Relaxed structures: SnPbGe3Si

The Pb and Sn atoms of SnPbGe3Si were arranged in different patterns on the sites that they share. All patterns used one cell of 12 atoms with 4 of these sites, and the atoms and the lattice relaxed.

SnPbGe3Si (Cm), Cm order with 71% unlike pairs, relaxed in r2SCAN (VASP):
{"group": "Cm", "cell": {"a": 14.091, "b": 4.21, "c": 6.037, "beta": 115.33}, "sites": [["Ge", "2a", 0.1587, 0.5, 0.6819], ["Ge", "2a", 0.345, 0, 0.3531], ["Ge", "2a", 0.4993, 0, 0.7544], ["Pb", "2a", 0.1627, 0, 0.4075], ["Si", "2a", 0.4964, 0.5, 0.9689], ["Sn", "2a", 0.3379, 0.5, 0.0842]]}

SnPbGe3Si (started in Cm), Cm order with 71% unlike pairs, relaxed in PBEsol (VASP) (doubtful: it relaxed to a cell whose proportions differ from the given one's by over 8%):
12
Lattice="-4.4661 -2.095 -5.4407 -7.0416 2.0955 0.0192 2.5748 4.1889 -5.4591" pbc="T T T"
Ge -5.067 4.187 -8.9
Sn -7.7 4.192 -8.662
Ge -8.459 2.097 -7.264
Ge -1.417 4.191 -7.283
Ge -3.829 -0.001 -6.771
Ge -3.829 4.189 -6.771
Si -4.354 2.094 -5.57
Pb -6.966 2.094 -4.991
Pb 0.075 4.188 -5.01
Ge -0.601 2.093 -3.46
Sn -3.234 2.097 -3.221
Si -6.93 2.095 -0.11

SnPbGe3Si (Cc), relaxed in PBEsol (VASP) (doubtful: it relaxed to a cell whose proportions differ from the given one's by over 8%):
{"group": "Cc", "cell": {"a": 7.344, "b": 12.725, "c": 7.341, "beta": 110.34}, "sites": [["Ge", "4a", 0.1247, 0.248, 0.129], ["Ge", "4a", 0.2388, 0.0904, 0.0049], ["Ge", "4a", 0.2499, 0.4041, 0.0131], ["Pb", "4a", 0.1298, 0.4125, 0.623], ["Si", "4a", 0.2662, 0.2467, 0.4877], ["Sn", "4a", 0.13, 0.0876, 0.6236]]}

SnPbGe3Si (Cm), Cm order with 57% unlike pairs, relaxed in r2SCAN (VASP):
{"group": "Cm", "cell": {"a": 7.353, "b": 12.733, "c": 7.361, "beta": 110.11}, "sites": [["Ge", "2a", 0.3747, 0, 0.1285], ["Ge", "2a", 0.3752, 0.5, 0.629], ["Ge", "4b", 0.4919, 0.1549, 0.0035], ["Ge", "4b", 0.4974, 0.341, 0.5138], ["Pb", "4b", 0.3802, 0.3369, 0.1241], ["Si", "2a", 0.0134, 0.5, 0.4883], ["Si", "2a", 0.0187, 0, 0.9862], ["Sn", "4b", 0.379, 0.1618, 0.624]]}

SnPbGe3Si (Cm), Cm order with 57% unlike pairs, relaxed in PBEsol (VASP) (doubtful: it relaxed to a cell whose proportions differ from the given one's by over 8%):
{"group": "Cm", "cell": {"a": 7.343, "b": 12.722, "c": 7.346, "beta": 110.34}, "sites": [["Ge", "2a", 0.3743, 0, 0.1287], ["Ge", "2a", 0.3748, 0.5, 0.6289], ["Ge", "4b", 0.4916, 0.1548, 0.0037], ["Ge", "4b", 0.4973, 0.341, 0.5144], ["Pb", "4b", 0.3806, 0.3369, 0.1238], ["Si", "2a", 0.0133, 0.5, 0.4883], ["Si", "2a", 0.0184, 0, 0.9863], ["Sn", "4b", 0.3795, 0.1617, 0.6234]]}
